Relaxed structures: Ta2O5

Biaxial strain was applied to Ta2O5 in the (001) plane. Positive strain is tensile. The atoms and the rest of the lattice relaxed, so that the only stress is the imposed one.

Ta2O5 (Cmmm), -1.2% biaxial strain in the (001) plane, relaxed in PBEsol (VASP):
{"group": "Cmmm", "cell": {"a": 3.799, "b": 12.861, "c": 3.87}, "sites": [["O", "2a", 0, 0, 0], ["O", "4i", 0, 0.315, 0], ["O", "4j", 0, 0.1495, 0.5], ["Ta", "4i", 0, 0.1463, 0]]}

Ta2O5 (Cmmm), -2.4% biaxial strain in the (001) plane, relaxed in PBEsol (VASP):
{"group": "Cmmm", "cell": {"a": 3.753, "b": 12.705, "c": 3.876}, "sites": [["O", "2a", 0, 0, 0], ["O", "4i", 0, 0.3151, 0], ["O", "4j", 0, 0.1493, 0.5], ["Ta", "4i", 0, 0.1465, 0]]}

Ta2O5 (Cmmm), -3.6% biaxial strain in the (001) plane, relaxed in PBEsol (VASP):
{"group": "Cmmm", "cell": {"a": 3.707, "b": 12.549, "c": 3.881}, "sites": [["O", "2a", 0, 0, 0], ["O", "4i", 0, 0.3153, 0], ["O", "4j", 0, 0.149, 0.5], ["Ta", "4i", 0, 0.1466, 0]]}

Ta2O5 (Cmmm), -3.6% biaxial strain in the (001) plane, other dimensions held, relaxed in PBEsol (VASP):
{"group": "Cmmm", "cell": {"a": 3.707, "b": 12.549, "c": 3.865}, "sites": [["O", "2a", 0, 0, 0], ["O", "4i", 0, 0.3153, 0], ["O", "4j", 0, 0.1494, 0.5], ["Ta", "4i", 0, 0.1466, 0]]}
